Relaxed structures: HfTiSnSiO8

Hydrostatic pressure was applied to HfTiSnSiO8. The atoms and the lattice relaxed at each pressure.

HfTiSnSiO8 (I-4m2), at 4 GPa, relaxed in PBEsol:
{"group": "I-4m2", "cell": {"a": 6.457, "c": 6.404}, "sites": [["Hf", "2d", 0, 0.5, 0.75], ["O", "8i", 0, 0.1864, 0.6719], ["O", "8i", 0, 0.2934, 0.0356], ["Si", "2b", 0, 0, 0.5], ["Sn", "2c", 0, 0.5, 0.25], ["Ti", "2a", 0, 0, 0]]}

HfTiSnSiO8 (I-4m2), at 8 GPa, relaxed in PBEsol:
{"group": "I-4m2", "cell": {"a": 6.42, "c": 6.37}, "sites": [["Hf", "2d", 0, 0.5, 0.75], ["O", "8i", 0, 0.1862, 0.6728], ["O", "8i", 0, 0.2935, 0.0352], ["Si", "2b", 0, 0, 0.5], ["Sn", "2c", 0, 0.5, 0.25], ["Ti", "2a", 0, 0, 0]]}

HfTiSnSiO8 (I-4m2), at 12 GPa, relaxed in PBEsol:
{"group": "I-4m2", "cell": {"a": 6.386, "c": 6.339}, "sites": [["Hf", "2d", 0, 0.5, 0.75], ["O", "8i", 0, 0.186, 0.6735], ["O", "8i", 0, 0.2936, 0.0348], ["Si", "2b", 0, 0, 0.5], ["Sn", "2c", 0, 0.5, 0.25], ["Ti", "2a", 0, 0, 0]]}

HfTiSnSiO8 (I-4m2), at 16 GPa, relaxed in PBEsol:
{"group": "I-4m2", "cell": {"a": 6.353, "c": 6.31}, "sites": [["Hf", "2d", 0, 0.5, 0.75], ["O", "8i", 0, 0.1859, 0.6742], ["O", "8i", 0, 0.2937, 0.0345], ["Si", "2b", 0, 0, 0.5], ["Sn", "2c", 0, 0.5, 0.25], ["Ti", "2a", 0, 0, 0]]}
